Relaxed structures: InAs

One point defect at a time was put into InAs: As-on-In antisite; In interstitial; As interstitial. The perfect cell has 32 atoms. Its lattice was held, and the atoms relaxed.

A neutral In interstitial in InAs (F-43m), 32-atom cell, relaxed in PBEsol:
{"group": "I-43m", "cell": {"a": 12.174}, "sites": [["As", "8c", 0.1318, 0.1318, 0.8682], ["As", "24g", 0.1228, 0.3749, 0.6251], ["In", "2a", 0, 0, 0], ["In", "8c", 0.2434, 0.2434, 0.2434], ["In", "12d", 0, 0.25, 0.5], ["In", "12e", 0, 0, 0.2578]]}
